Relaxed structures: WMoGeSi3

One point defect at a time was put into WMoGeSi3: Ge vacancy; Ge-on-Mo antisite. The perfect cell has 48 atoms. Its lattice was held, and the atoms relaxed.

WMoGeSi3 (P4/mmm), relaxed in r2SCAN+D3(BJ):
{"group": "P4/mmm", "cell": {"a": 3.218, "c": 15.758}, "sites": [["Ge", "2h", 0.5, 0.5, 0.3303], ["Mo", "2g", 0, 0, 0.2462], ["Si", "2g", 0, 0, 0.0816], ["Si", "2g", 0, 0, 0.419], ["Si", "2h", 0.5, 0.5, 0.1647], ["W", "1c", 0.5, 0.5, 0], ["W", "1d", 0.5, 0.5, 0.5]]}

A neutral Ge vacancy in WMoGeSi3 (P4/mmm), 48-atom cell, relaxed in r2SCAN:
{"group": "I4mm", "cell": {"a": 6.47, "c": 31.635}, "sites": [["Ge", "2a", 0, 0, 0.0846], ["Ge", "2a", 0, 0, 0.5846], ["Ge", "2a", 0, 0, 0.9168], ["Ge", "4b", 0, 0.5, 0.0846], ["Ge", "4b", 0, 0.5, 0.4155], ["Mo", "8c", 0.2452, 0.2452, 0.8726], ["Mo", "8c", 0.2497, 0.2497, 0.1272], ["Si", "2a", 0, 0, 0.168], ["Si", "2a", 0, 0, 0.3372], ["Si", "2a", 0, 0, 0.6678], ["Si", "2a", 0, 0, 0.8325], ["Si", "4b", 0, 0.5, 0.1678], ["Si", "4b", 0, 0.5, 0.3326], ["Si", "8c", 0.2352, 0.2352, 0.4574], ["Si", "8c", 0.2482, 0.2482, 0.0397], ["Si", "8c", 0.2482, 0.2482, 0.2914], ["Si", "8c", 0.2496, 0.2496, 0.7094], ["W", "2a", 0, 0, 0.2505], ["W", "2a", 0, 0, 0.5017], ["W", "2a", 0, 0, 0.7499], ["W", "2a", 0, 0, 0.9995], ["W", "4b", 0, 0.5, 0.0006], ["W", "4b", 0, 0.5, 0.2497]]}

A neutral Ge vacancy in WMoGeSi3 (P4/mmm), 48-atom cell, relaxed in PBEsol:
{"group": "I4mm", "cell": {"a": 6.443, "c": 31.667}, "sites": [["Ge", "2a", 0, 0, 0.0846], ["Ge", "2a", 0, 0, 0.5846], ["Ge", "2a", 0, 0, 0.917], ["Ge", "4b", 0, 0.5, 0.0845], ["Ge", "4b", 0, 0.5, 0.4154], ["Mo", "8c", 0.2456, 0.2456, 0.8727], ["Mo", "8c", 0.2497, 0.2497, 0.1272], ["Si", "2a", 0, 0, 0.1679], ["Si", "2a", 0, 0, 0.3374], ["Si", "2a", 0, 0, 0.6677], ["Si", "2a", 0, 0, 0.8327], ["Si", "4b", 0, 0.5, 0.1677], ["Si", "4b", 0, 0.5, 0.3327], ["Si", "8c", 0.234, 0.234, 0.457], ["Si", "8c", 0.248, 0.248, 0.0398], ["Si", "8c", 0.2481, 0.2481, 0.2916], ["Si", "8c", 0.2496, 0.2496, 0.7093], ["W", "2a", 0, 0, 0.2505], ["W", "2a", 0, 0, 0.5018], ["W", "2a", 0, 0, 0.75], ["W", "2a", 0, 0, 0.9995], ["W", "4b", 0, 0.5, 0.0005], ["W", "4b", 0, 0.5, 0.2498]]}

A neutral Ge vacancy in WMoGeSi3 (P4/mmm), 48-atom cell, relaxed in r2SCAN+D3(BJ):
{"group": "I4mm", "cell": {"a": 6.435, "c": 31.516}, "sites": [["Ge", "2a", 0, 0, 0.0845], ["Ge", "2a", 0, 0, 0.5845], ["Ge", "2a", 0, 0, 0.9169], ["Ge", "4b", 0, 0.5, 0.0845], ["Ge", "4b", 0, 0.5, 0.4155], ["Mo", "8c", 0.2455, 0.2455, 0.8727], ["Mo", "8c", 0.2497, 0.2497, 0.1272], ["Si", "2a", 0, 0, 0.168], ["Si", "2a", 0, 0, 0.337], ["Si", "2a", 0, 0, 0.6678], ["Si", "2a", 0, 0, 0.8325], ["Si", "4b", 0, 0.5, 0.1678], ["Si", "4b", 0, 0.5, 0.3326], ["Si", "8c", 0.235, 0.235, 0.4573], ["Si", "8c", 0.2482, 0.2482, 0.0398], ["Si", "8c", 0.2482, 0.2482, 0.2914], ["Si", "8c", 0.2497, 0.2497, 0.7093], ["W", "2a", 0, 0, 0.2505], ["W", "2a", 0, 0, 0.5017], ["W", "2a", 0, 0, 0.7499], ["W", "2a", 0, 0, 0.9995], ["W", "4b", 0, 0.5, 0.0006], ["W", "4b", 0, 0.5, 0.2497]]}

A neutral Ge-on-Mo antisite in WMoGeSi3 (P4/mmm), 48-atom cell, relaxed in r2SCAN:
{"group": "I4mm", "cell": {"a": 6.47, "c": 31.635}, "sites": [["Ge", "2a", 0, 0, 0.3835], ["Ge", "8c", 0.2491, 0.2491, 0.8335], ["Ge", "8c", 0.2496, 0.2496, 0.6647], ["Mo", "2a", 0, 0, 0.123], ["Mo", "2a", 0, 0, 0.6226], ["Mo", "2a", 0, 0, 0.8771], ["Mo", "4b", 0, 0.5, 0.1228], ["Mo", "4b", 0, 0.5, 0.377], ["Si", "2a", 0, 0, 0.0418], ["Si", "2a", 0, 0, 0.2087], ["Si", "2a", 0, 0, 0.288], ["Si", "2a", 0, 0, 0.463], ["Si", "2a", 0, 0, 0.5417], ["Si", "2a", 0, 0, 0.7082], ["Si", "2a", 0, 0, 0.7895], ["Si", "2a", 0, 0, 0.9609], ["Si", "4b", 0, 0.5, 0.0413], ["Si", "4b", 0, 0.5, 0.2085], ["Si", "4b", 0, 0.5, 0.2891], ["Si", "4b", 0, 0.5, 0.4596], ["Si", "8c", 0.2386, 0.2386, 0.9188], ["Si", "8c", 0.2497, 0.2497, 0.0826], ["W", "8c", 0.2487, 0.2487, 0.7489], ["W", "8c", 0.2492, 0.2492, 0.0004]]}

A neutral Ge-on-Mo antisite in WMoGeSi3 (P4/mmm), 48-atom cell, relaxed in PBEsol:
{"group": "I4mm", "cell": {"a": 6.443, "c": 31.667}, "sites": [["Ge", "2a", 0, 0, 0.3819], ["Ge", "8c", 0.2484, 0.2484, 0.8335], ["Ge", "8c", 0.2497, 0.2497, 0.6648], ["Mo", "2a", 0, 0, 0.1231], ["Mo", "2a", 0, 0, 0.6227], ["Mo", "2a", 0, 0, 0.877], ["Mo", "4b", 0, 0.5, 0.1229], ["Mo", "4b", 0, 0.5, 0.3771], ["Si", "2a", 0, 0, 0.042], ["Si", "2a", 0, 0, 0.2087], ["Si", "2a", 0, 0, 0.2882], ["Si", "2a", 0, 0, 0.4625], ["Si", "2a", 0, 0, 0.5417], ["Si", "2a", 0, 0, 0.708], ["Si", "2a", 0, 0, 0.7896], ["Si", "2a", 0, 0, 0.9607], ["Si", "4b", 0, 0.5, 0.0414], ["Si", "4b", 0, 0.5, 0.2084], ["Si", "4b", 0, 0.5, 0.2893], ["Si", "4b", 0, 0.5, 0.4595], ["Si", "8c", 0.2397, 0.2397, 0.9188], ["Si", "8c", 0.2497, 0.2497, 0.0826], ["W", "8c", 0.2487, 0.2487, 0.7489], ["W", "8c", 0.2492, 0.2492, 0.0005]]}

A neutral Ge-on-Mo antisite in WMoGeSi3 (P4/mmm), 48-atom cell, relaxed in r2SCAN+D3(BJ):
{"group": "I4mm", "cell": {"a": 6.435, "c": 31.516}, "sites": [["Ge", "2a", 0, 0, 0.3832], ["Ge", "8c", 0.2493, 0.2493, 0.8334], ["Ge", "8c", 0.2496, 0.2496, 0.6648], ["Mo", "2a", 0, 0, 0.123], ["Mo", "2a", 0, 0, 0.6227], ["Mo", "2a", 0, 0, 0.877], ["Mo", "4b", 0, 0.5, 0.1228], ["Mo", "4b", 0, 0.5, 0.377], ["Si", "2a", 0, 0, 0.0419], ["Si", "2a", 0, 0, 0.2087], ["Si", "2a", 0, 0, 0.2882], ["Si", "2a", 0, 0, 0.4628], ["Si", "2a", 0, 0, 0.5418], ["Si", "2a", 0, 0, 0.7081], ["Si", "2a", 0, 0, 0.7896], ["Si", "2a", 0, 0, 0.9607], ["Si", "4b", 0, 0.5, 0.0413], ["Si", "4b", 0, 0.5, 0.2084], ["Si", "4b", 0, 0.5, 0.2892], ["Si", "4b", 0, 0.5, 0.4595], ["Si", "8c", 0.2391, 0.2391, 0.9188], ["Si", "8c", 0.2497, 0.2497, 0.0825], ["W", "8c", 0.2488, 0.2488, 0.7489], ["W", "8c", 0.2493, 0.2493, 0.0004]]}
